Crystal record: Mg2ScWSO5 (P1)

This crystal was derived from Mg2ScWO6 (P1) by replacing 16.7% of the O by S in an ordered pattern.

The geometry is from r2SCAN (our DFT code, 500 eV cutoff). Values from the hybrid HSE06 (our DFT code), PBEsol (our DFT code) and the machine-learned potential PET-OMAD-S follow a separate relaxation.

Computing times, on virtual CPUs of a shared AMD EPYC server
Method | k-points | One run
r2SCAN (our DFT code) | 7×7×7 | 3 min on 1 CPU
PBEsol (our DFT code) | 7×7×7 | 92 s on 1 CPU
SCAN+rVV10 (VASP) | 7×7×7 | not given
r2SCAN+D3(BJ)-ATM (our DFT code) | 7×7×7 | 1.7 min on 1 CPU
HSE06 (our DFT code) | 7×7×7 | 3.2 min on 6 CPUs
PET-OMAD-S | n/a | under 1 s on 1 CPU
One run is the wall time to compute the 10-atom cell from scratch, at fixed geometry with those k-points, plus any analysis of its bands, orbitals and charges, which differs between methods.

The formation energy's elemental references include the S8 molecule. HSE06 tends to make a metal's bands too wide and its moments too large, so a GGA is often nearer to measurement. The density of states is a broadened average over interpolated bands, and can be 20% or more from the value at the Fermi level itself.

The crystal is triclinic (P1). Its primitive cell in extended XYZ format, in Å:
10
Lattice="5.5671 -0.0785 0.2819 2.6976 4.5094 0.0185 2.9668 1.3799 4.9825" pbc="T T T"
S 4.592 4.373 4.293
O 3.516 2.908 1.962
O 4.983 1.359 4.16
O 6.667 4.42 2.003
O 7.273 3.015 4.35
O 6.416 1.066 1.854
Mg 8.718 1.809 5.03
Mg 5.586 2.769 2.653
Sc 2.862 1.268 0.853
W 8.22 4.278 3.187

Property | r2SCAN | HSE06 | PBEsol | PET-OMAD-S
Formation energy (eV/atom) | −2.525 | −2.354 | −2.366 | n/a
Volume per atom (Å³) | 12.33 | 12.29 | 12.24 | 12.23
Bulk modulus (GPa) | n/a | n/a | 141 | 142
Density of states within 0.4 eV of E_F (states/eV per atom) | 0.39 | 0.23 | 0.45 | n/a
Shear modulus (GPa) | n/a | n/a | 57 | 54
Debye temperature from elasticity (K) | n/a | n/a | 473 | 461

It has no band gap in r2SCAN, and the states at the Fermi level are mainly W d. It has none in HSE06 either.

At 0 K, r2SCAN finds no imaginary vibration at the zone centre. Its r2SCAN energy of mixing from Mg2ScWO6 and Mg2ScWS6 in the R3 structure is +79 meV/atom.